Relaxed structures: Rh2AgGa2

Films of Rh2AgGa2 with (100) faces were cut to different thicknesses. Each has the bulk's composition, and bare surfaces. Indices refer to the conventional cell of the ordered crystal (P4/mbm). The in-plane lattice was held at the bulk's, and all atoms relaxed.

Rh2AgGa2 (P4/mbm), relaxed in r2SCAN+D3(BJ)-ATM:
{"group": "P4/mbm", "cell": {"a": 7.103, "c": 2.902}, "sites": [["Ag", "2b", 0, 0, 0.5], ["Ga", "4h", 0.1424, 0.3576, 0.5], ["Rh", "4g", 0.153, 0.653, 0]]}

The (100) surface of Rh2AgGa2 (P4/mbm), 3.5 Å film, relaxed in r2SCAN:
5
Lattice="7.1249 0 0 0 2.9089 0 0 0 15.1583" pbc="T T F"
Ga 3.183 1.454 6.19
Rh 4.915 0 7.238
Ag 0 1.454 7.579
Rh 2.21 0 7.92
Ga 3.942 1.454 8.968

The (100) surface of Rh2AgGa2 (P4/mbm), 3.5 Å film, relaxed in PBEsol:
5
Lattice="7.0876 0 0 0 2.8937 0 0 0 15.1583" pbc="T T F"
Ga 3.133 1.447 6.192
Rh 4.891 0 7.213
Ag 0 1.447 7.579
Rh 2.197 0 7.945
Ga 3.955 1.447 8.966

The (100) surface of Rh2AgGa2 (P4/mbm), 3.5 Å film, relaxed in r2SCAN+D3(BJ)-ATM:
5
Lattice="7.1027 0 0 0 2.9017 0 0 0 15.1583" pbc="T T F"
Ga 3.113 1.451 6.208
Rh 4.893 0 7.183
Ag 0 1.451 7.579
Rh 2.21 0 7.975
Ga 3.99 1.451 8.95

The (100) surface of Rh2AgGa2 (P4/mbm), 7.1 Å film, relaxed in r2SCAN:
10
Lattice="7.1249 0 0 0 2.9089 0 0 0 18.7021" pbc="T T F"
Ga 2.76 1.454 6.486
Rh 4.738 0 6.715
Ag 7.12 1.454 7.401
Rh 2.29 0 8.492
Ga 4.467 1.454 8.716
Ga 0.905 1.454 9.986
Rh 5.852 0 10.21
Ag 3.558 1.454 11.301
Rh 1.175 0 11.987
Ga 6.323 1.454 12.216

The (100) surface of Rh2AgGa2 (P4/mbm), 7.1 Å film, relaxed in PBEsol:
10
Lattice="7.0876 0 0 0 2.8937 0 0 0 18.7021" pbc="T T F"
Ga 2.726 1.447 6.487
Rh 4.719 0 6.704
Ag 7.065 1.447 7.481
Rh 2.293 0 8.505
Ga 4.461 1.447 8.702
Ga 0.917 1.447 10
Rh 5.837 0 10.197
Ag 3.521 1.447 11.221
Rh 1.175 0 11.998
Ga 6.269 1.447 12.215

The (100) surface of Rh2AgGa2 (P4/mbm), 7.1 Å film, relaxed in r2SCAN+D3(BJ)-ATM:
10
Lattice="7.1027 0 0 0 2.9017 0 0 0 18.7021" pbc="T T F"
Ga 2.733 1.451 6.495
Rh 4.718 0 6.697
Ag 7.093 1.451 7.439
Rh 2.296 0 8.512
Ga 4.467 1.451 8.698
Ga 0.916 1.451 10.004
Rh 5.848 0 10.191
Ag 3.542 1.451 11.263
Rh 1.167 0 12.005
Ga 6.285 1.451 12.207

The (100) surface of Rh2AgGa2 (P4/mbm), 10.6 Å film, relaxed in r2SCAN:
15
Lattice="7.1249 0 0 0 2.9089 0 0 0 22.2458" pbc="T T F"
Ga 2.814 1.454 6.52
Rh 4.81 0 6.658
Ag 0.086 1.454 7.464
Rh 2.398 0 8.558
Ga 4.581 1.454 8.653
Rh 6.05 0 10.059
Ga 1.023 1.454 10.088
Ag 3.562 1.454 11.123
Rh 1.075 0 12.187
Ga 6.102 1.454 12.158
Ga 2.544 1.454 13.593
Rh 4.727 0 13.687
Ag 7.039 1.454 14.781
Rh 2.315 0 15.588
Ga 4.31 1.454 15.726

The (100) surface of Rh2AgGa2 (P4/mbm), 10.6 Å film, relaxed in PBEsol:
15
Lattice="7.0876 0 0 0 2.8937 0 0 0 22.2458" pbc="T T F"
Ga 2.789 1.447 6.522
Rh 4.797 0 6.684
Ag 0.076 1.447 7.515
Rh 2.382 0 8.565
Ga 4.548 1.447 8.673
Rh 6.022 0 10.059
Ga 1.027 1.447 10.095
Ag 3.544 1.447 11.123
Rh 1.066 0 12.186
Ga 6.06 1.447 12.151
Ga 2.54 1.447 13.573
Rh 4.705 0 13.681
Ag 7.012 1.447 14.731
Rh 2.29 0 15.561
Ga 4.298 1.447 15.724

The (100) surface of Rh2AgGa2 (P4/mbm), 10.6 Å film, relaxed in r2SCAN+D3(BJ)-ATM:
15
Lattice="7.1027 0 0 0 2.9017 0 0 0 22.2458" pbc="T T F"
Ga 2.79 1.451 6.527
Rh 4.79 0 6.663
Ag 0.081 1.451 7.481
Rh 2.389 0 8.57
Ga 4.561 1.451 8.657
Rh 6.031 0 10.056
Ga 1.02 1.451 10.096
Ag 3.551 1.451 11.123
Ga 6.082 1.451 12.15
Rh 1.072 0 12.19
Ga 2.541 1.451 13.589
Rh 4.714 0 13.675
Ag 7.022 1.451 14.765
Rh 2.313 0 15.583
Ga 4.312 1.451 15.718

The (100) surface of Rh2AgGa2 (P4/mbm), 14.2 Å film, relaxed in r2SCAN:
20
Lattice="7.1249 0 0 0 2.9089 0 0 0 25.7895" pbc="T T F"
Ga 2.768 1.454 6.507
Rh 4.76 0 6.656
Ag 0.029 1.454 7.469
Rh 2.335 0 8.543
Ga 4.517 1.454 8.652
Rh 6.022 0 10.022
Ga 0.993 1.454 10.099
Ag 3.514 1.454 11.119
Ga 6.071 1.454 12.123
Rh 1.053 0 12.2
Rh 4.616 0 13.59
Ga 2.509 1.454 13.666
Ag 7.076 1.454 14.67
Ga 4.556 1.454 15.691
Rh 2.459 0 15.768
Ga 0.954 1.454 17.137
Rh 5.898 0 17.246
Ag 3.591 1.454 18.32
Rh 1.198 0 19.133
Ga 6.33 1.454 19.283

The (100) surface of Rh2AgGa2 (P4/mbm), 14.2 Å film, relaxed in PBEsol:
20
Lattice="7.0876 0 0 0 2.8937 0 0 0 25.7895" pbc="T T F"
Ga 2.751 1.447 6.512
Rh 4.754 0 6.699
Ag 0.022 1.447 7.522
Rh 2.318 0 8.551
Ga 4.48 1.447 8.687
Rh 5.996 0 10.031
Ga 1 1.447 10.11
Ag 3.495 1.447 11.135
Ga 6.033 1.447 12.126
Rh 1.047 0 12.202
Rh 4.591 0 13.587
Ga 2.489 1.447 13.663
Ag 7.038 1.447 14.654
Ga 4.544 1.447 15.679
Rh 2.452 0 15.759
Ga 0.936 1.447 17.102
Rh 5.862 0 17.238
Ag 3.565 1.447 18.267
Rh 1.21 0 19.091
Ga 6.295 1.447 19.277

The (100) surface of Rh2AgGa2 (P4/mbm), 14.2 Å film, relaxed in r2SCAN+D3(BJ)-ATM:
20
Lattice="7.1027 0 0 0 2.9017 0 0 0 25.7895" pbc="T T F"
Ga 2.749 1.451 6.519
Rh 4.745 0 6.667
Ag 0.028 1.451 7.488
Rh 2.33 0 8.559
Ga 4.501 1.451 8.662
Rh 6.004 0 10.027
Ga 0.992 1.451 10.109
Ag 3.505 1.451 11.123
Ga 6.055 1.451 12.124
Rh 1.054 0 12.204
Rh 4.605 0 13.586
Ga 2.504 1.451 13.665
Ag 7.056 1.451 14.667
Ga 4.543 1.451 15.68
Rh 2.452 0 15.762
Ga 0.95 1.451 17.128
Rh 5.881 0 17.231
Ag 3.579 1.451 18.302
Rh 1.193 0 19.123
Ga 6.3 1.451 19.271
